Relaxed structures: InGaS3

Biaxial strain was applied to InGaS3 in the (010) plane. Positive strain is tensile. The atoms and the rest of the lattice relaxed, so that the only stress is the imposed one.

InGaS3 (Cmc21), -2.4% biaxial strain in the (010) plane, relaxed in r2SCAN+D3(BJ) (VASP):
{"group": "Cmc2_1", "cell": {"a": 3.672, "b": 19.584, "c": 6.005}, "sites": [["Ga", "4a", 0, 0.3872, 0.9428], ["In", "4a", 0, 0.168, 0.9987], ["S", "4a", 0, 0.0633, 0.2877], ["S", "4a", 0, 0.281, 0.7664], ["S", "4a", 0, 0.3979, 0.3088]]}

InGaS3 (Cmc21), -2.4% biaxial strain in the (010) plane, relaxed in rev-vdW-DF2 (VASP):
{"group": "Cmc2_1", "cell": {"a": 3.698, "b": 19.588, "c": 6.043}, "sites": [["Ga", "4a", 0, 0.388, 0.9438], ["In", "4a", 0, 0.1673, 0.9976], ["S", "4a", 0, 0.0618, 0.2867], ["S", "4a", 0, 0.2811, 0.7657], ["S", "4a", 0, 0.4003, 0.3107]]}

InGaS3 (Cmc21), -1.2% biaxial strain in the (010) plane, relaxed in r2SCAN+D3(BJ) (VASP):
{"group": "Cmc2_1", "cell": {"a": 3.717, "b": 19.394, "c": 6.079}, "sites": [["Ga", "4a", 0, 0.3864, 0.9438], ["In", "4a", 0, 0.1673, 0.9995], ["S", "4a", 0, 0.0639, 0.2909], ["S", "4a", 0, 0.2804, 0.7632], ["S", "4a", 0, 0.3974, 0.307]]}

InGaS3 (Cmc21), -1.2% biaxial strain in the (010) plane, relaxed in rev-vdW-DF2 (VASP):
{"group": "Cmc2_1", "cell": {"a": 3.744, "b": 19.397, "c": 6.118}, "sites": [["Ga", "4a", 0, 0.387, 0.5553], ["In", "4a", 0, 0.1665, 0.5014], ["S", "4a", 0, 0.0625, 0.2098], ["S", "4a", 0, 0.2803, 0.7378], ["S", "4a", 0, 0.3999, 0.1912]]}

InGaS3 (Cmc21), +1.2% biaxial strain in the (010) plane, relaxed in r2SCAN+D3(BJ) (VASP):
{"group": "Cmc2_1", "cell": {"a": 3.808, "b": 19.031, "c": 6.227}, "sites": [["Ga", "4a", 0, 0.3845, 0.9456], ["In", "4a", 0, 0.1658, 0.0005], ["S", "4a", 0, 0.0653, 0.2976], ["S", "4a", 0, 0.2791, 0.757], ["S", "4a", 0, 0.3965, 0.3037]]}

InGaS3 (Cmc21), +1.2% biaxial strain in the (010) plane, relaxed in rev-vdW-DF2 (VASP):
{"group": "Cmc2_1", "cell": {"a": 3.835, "b": 19.013, "c": 6.266}, "sites": [["Ga", "4a", 0, 0.3855, 0.9464], ["In", "4a", 0, 0.1651, 0.9997], ["S", "4a", 0, 0.0635, 0.2966], ["S", "4a", 0, 0.2792, 0.7564], ["S", "4a", 0, 0.399, 0.3053]]}

InGaS3 (Cmc21), +2.4% biaxial strain in the (010) plane, relaxed in r2SCAN+D3(BJ) (VASP):
{"group": "Cmc2_1", "cell": {"a": 3.853, "b": 18.853, "c": 6.301}, "sites": [["Ga", "4a", 0, 0.3842, 0.9462], ["In", "4a", 0, 0.1652, 0.0008], ["S", "4a", 0, 0.0657, 0.3004], ["S", "4a", 0, 0.2788, 0.7549], ["S", "4a", 0, 0.3959, 0.3021]]}

InGaS3 (Cmc21), +2.4% biaxial strain in the (010) plane, relaxed in rev-vdW-DF2 (VASP):
{"group": "Cmc2_1", "cell": {"a": 3.88, "b": 18.831, "c": 6.34}, "sites": [["Ga", "4a", 0, 0.3848, 0.9471], ["In", "4a", 0, 0.1644, 0.9999], ["S", "4a", 0, 0.064, 0.2997], ["S", "4a", 0, 0.2787, 0.7539], ["S", "4a", 0, 0.3986, 0.3036]]}

InGaS3 (Cmc21), +2.4% biaxial strain in the (010) plane, other dimensions held, relaxed in r2SCAN+D3(BJ) (VASP):
{"group": "Cmc2_1", "cell": {"a": 3.853, "b": 19.205, "c": 6.301}, "sites": [["Ga", "4a", 0, 0.3823, 0.946], ["In", "4a", 0, 0.1664, 0.0007], ["S", "4a", 0, 0.0683, 0.3002], ["S", "4a", 0, 0.2786, 0.7554], ["S", "4a", 0, 0.394, 0.3021]]}

InGaS3 (Cmc21), +2.4% biaxial strain in the (010) plane, other dimensions held, relaxed in rev-vdW-DF2 (VASP):
{"group": "Cmc2_1", "cell": {"a": 3.88, "b": 19.205, "c": 6.34}, "sites": [["Ga", "4a", 0, 0.3831, 0.9469], ["In", "4a", 0, 0.1657, 0.9999], ["S", "4a", 0, 0.0667, 0.2992], ["S", "4a", 0, 0.2786, 0.7547], ["S", "4a", 0, 0.3965, 0.3037]]}
